Relaxed structures: Hf3Zr2Nb2N7

The amount of Sn in Hf3Zr2Nb2N7 was varied, by putting it in place of one Hf atom (site 2 of 3) in cells of 42 and 28 atoms. In each cell the atoms and the lattice relaxed.

Sn substituting for Hf (site 2 of 3) in Hf3Zr2Nb2N7 (R3m), 11.1% Sn, relaxed in PBEsol:
42
Lattice="0.0009 -5.5055 0.0005 -4.7684 -2.752 -0.0005 1.5868 -0.9162 -18.1467" pbc="T T T"
Hf -1.588 -6.423 -18.131
Hf -3.178 -3.67 -18.126
Hf 0.001 -3.671 -18.126
N -3.179 -7.346 -16.896
N -1.585 -4.584 -16.896
N -0.005 -1.832 -16.89
Nb -3.173 -5.508 -15.618
Nb -0.003 -5.501 -15.606
Nb -1.595 -2.752 -15.607
N -1.589 -6.423 -14.324
N -3.184 -3.672 -14.326
N 0 -3.665 -14.325
Hf -3.18 -7.342 -13.065
Hf -1.588 -4.585 -13.065
Hf -0.005 -1.832 -13.063
N -3.182 -5.503 -11.823
N 0 -5.503 -11.805
N -1.592 -2.753 -11.805
Zr -1.612 -6.409 -10.442
Zr -3.181 -3.692 -10.442
Zr 0.018 -3.657 -10.441
N -3.181 -7.306 -9.028
N -1.62 -4.603 -9.028
N 0.025 -1.85 -9.036
Hf -0.002 -5.508 -7.77
Hf -1.588 -2.749 -7.77
Sn -3.183 -5.502 -7.715
N -1.584 -6.425 -6.436
N -3.179 -3.659 -6.436
N -0.009 -3.676 -6.435
Zr -3.179 -7.325 -5.041
Zr -1.602 -4.594 -5.041
Zr 0.007 -1.839 -5.025
N -0.002 -5.445 -3.777
N -1.643 -2.78 -3.777
N -3.129 -5.533 -3.746
Nb -1.505 -6.471 -2.557
Nb -3.253 -3.696 -2.559
Nb -0.014 -3.592 -2.559
N -3.174 -7.34 -1.272
N -1.587 -4.591 -1.272
N 0.005 -1.838 -1.2

Sn substituting for Hf (site 2 of 3) in Hf3Zr2Nb2N7 (R3m), 11.1% Sn, relaxed in r2SCAN:
42
Lattice="0.0005 -5.5425 0.0008 -4.8002 -2.7708 -0.0008 1.5955 -0.9211 -18.2854" pbc="T T T"
Hf -1.598 -6.467 -18.268
Hf -3.202 -3.69 -18.263
Hf -0.005 -3.696 -18.262
N -3.203 -7.394 -17.048
N -1.598 -4.614 -17.048
N -0.007 -1.844 -17.043
Nb -3.196 -5.544 -15.739
Nb -0.006 -5.539 -15.726
Nb -1.606 -2.768 -15.727
N -1.601 -6.465 -14.406
N -3.206 -3.697 -14.41
N -0.001 -3.689 -14.409
Hf -3.203 -7.391 -13.163
Hf -1.601 -4.615 -13.163
Hf -0.005 -1.844 -13.156
N -3.204 -5.54 -11.93
N -0.002 -5.539 -11.908
N -1.604 -2.771 -11.909
Zr -1.629 -6.449 -10.516
Zr -3.203 -3.72 -10.514
Zr 0.021 -3.68 -10.513
N -3.202 -7.342 -9.06
N -1.643 -4.641 -9.06
N 0.033 -1.867 -9.072
Sn -3.206 -5.539 -7.759
Hf -0.003 -5.546 -7.837
Hf -1.599 -2.766 -7.837
N -1.602 -6.464 -6.513
N -3.197 -3.688 -6.511
N -0.004 -3.701 -6.51
Zr -3.199 -7.377 -5.074
Zr -1.611 -4.626 -5.074
Zr 0.003 -1.849 -5.062
N -3.119 -5.589 -3.791
N -0.002 -5.441 -3.808
N -1.689 -2.82 -3.809
Nb -1.464 -6.544 -2.602
Nb -3.336 -3.761 -2.607
Nb -0.011 -3.544 -2.606
N -3.197 -7.392 -1.273
N -1.596 -4.62 -1.273
N 0.003 -1.849 -1.162

Sn substituting for Hf (site 2 of 3) in Hf3Zr2Nb2N7 (R3m), 16.7% Sn, relaxed in PBEsol:
28
Lattice="-1.5914 2.7564 0 1.5914 2.7564 0 -1.5914 0.9188 -37.6756" pbc="T T T"
N -1.591 2.756 -36.774
Nb -1.591 4.594 -35.462
N 0 3.675 -34.203
Hf -1.591 2.756 -32.997
N -1.591 4.594 -31.711
Zr 0 3.675 -30.184
N -1.591 2.756 -29.263
Sn -1.591 4.594 -26.66
N 0 3.675 -24.613
Zr -1.591 2.756 -23.525
N -1.591 4.594 -22.18
Nb 0 3.675 -20.919
N -1.591 2.756 -19.624
Hf 0 1.838 -18.399
N 0 3.675 -17.139
Nb -1.591 2.756 -15.842
N 0 1.838 -14.567
Hf 0 3.675 -13.323
N -1.591 2.756 -12.056
Zr 0 1.838 -10.678
N 0 3.675 -9.318
Hf -1.591 2.756 -8.06
N 0 1.838 -6.767
Zr 0 3.675 -5.408
N -1.591 2.756 -4.117
Nb 0 1.838 -2.885
N 0 3.675 -1.592
Hf -1.591 2.756 -0.351

Sn substituting for Hf (site 2 of 3) in Hf3Zr2Nb2N7 (R3m), 16.7% Sn, relaxed in r2SCAN:
28
Lattice="-1.6023 2.7753 0 1.6023 2.7753 0 -1.6023 0.9251 -38.168" pbc="T T T"
N -1.602 2.775 -37.332
Nb -1.602 4.626 -35.98
N 0 3.7 -34.688
Hf -1.602 2.775 -33.501
N -1.602 4.626 -32.225
Zr 0 3.7 -30.644
N -1.602 2.775 -29.766
Sn -1.602 4.626 -26.927
N 0 3.7 -24.836
Zr -1.602 2.775 -23.763
N -1.602 4.626 -22.405
Nb 0 3.7 -21.124
N -1.602 2.775 -19.803
Hf 0 1.85 -18.588
N 0 3.7 -17.339
Nb -1.602 2.775 -16.005
N 0 1.85 -14.698
Hf 0 3.7 -13.474
N -1.602 2.775 -12.208
Zr 0 1.85 -10.802
N 0 3.7 -9.419
Hf -1.602 2.775 -8.171
N 0 1.85 -6.874
Zr 0 3.7 -5.495
N -1.602 2.775 -4.209
Nb 0 1.85 -2.956
N 0 3.7 -1.632
Hf -1.602 2.775 -0.403
